CsHgFCl2 (P21/m)

The starting structure is a calculated one from the Alexandria database (agm004988686).

How was it computed?
We optimised the atoms and lattice with plane-wave PBEsol in our DFT code, keeping the symmetry. We then ran the hybrid HSE06 (our DFT code) and MS-B86bl (VASP) on the result. For comparison we relaxed it with the machine-learned potential SevenNet-l3i5.

Computing times, on virtual CPUs of a shared AMD EPYC server
Method | k-points | One run
PBEsol (our DFT code) | 4×6×3 | 46 s on 1 CPU
MS-B86bl (VASP) | 4×6×3 | not given
r2SCAN (VASP) | 4×6×3 | not given
HSE06 (our DFT code) | 2×4×2 | 81 s on 1 CPU
sX-LDA (VASP) | 2×4×2 | not given
SevenNet-l3i5 | n/a | under 1 s on 1 CPU
One run is the wall time to compute the 10-atom cell from scratch, at fixed geometry with those k-points, plus any analysis of its bands, orbitals and charges, which differs between methods. Semilocal runs correct the energies, forces and stresses of HSE06 (our DFT code) and sX-LDA (VASP) for a coarse k-mesh, and a single run's time leaves them out.

Spin-orbit coupling is left out of the properties listed below, though the crystal holds Hg. MS-B86bl is a meta-GGA “made simple”, meant for molecules on metals. MS-B86bl typically makes a semiconductor's gap 0.8 eV too narrow. The HSE06 k-mesh is coarse, which can put its gap about 0.05 eV off.

Where are the atoms?
The crystal is monoclinic (P21/m). Its primitive cell in fractional coordinates:
a, b, c = 7.572, 4.489, 8.415 Å; α, β, γ = 90°, 104.92°, 90°
F 0.1039 0.75 0.6949
F 0.8961 0.25 0.3051
Cl 0.6084 0.75 0.3843
Cl 0.3916 0.25 0.6157
Cl 0.696 0.75 0.9641
Cl 0.304 0.25 0.0359
Cs 0.131 0.75 0.3205
Cs 0.869 0.25 0.6795
Hg 0.3899 0.75 0.7948
Hg 0.6101 0.25 0.2052

Hg has 3 Cl at 2.39 to 2.71 and 1 F at 2.11 Å.

What does the calculation predict?
Property | Method and value
Band gap (eV) | PBEsol gives 2.53, HSE06 gives 3.96, MS-B86bl gives 2.94
Formation energy (eV/atom) | PBEsol gives −1.514, SevenNet-l3i5 gives −1.500
Volume per atom (Å³) | PBEsol gives 27.64, SevenNet-l3i5 gives 31.07
Bulk modulus (GPa) | PBEsol gives 14, SevenNet-l3i5 gives 9
Harmonic-mean electron mass (m_e) | PBEsol gives 0.534, HSE06 gives 0.535, MS-B86bl gives 0.635
Shear modulus (GPa) | PBEsol gives 6, SevenNet-l3i5 gives 4

In PBEsol the gap is nearly direct; the valence edge is mainly Cl p.

What is known of its stability?
At 0 K, PBEsol finds no imaginary vibration at the zone centre.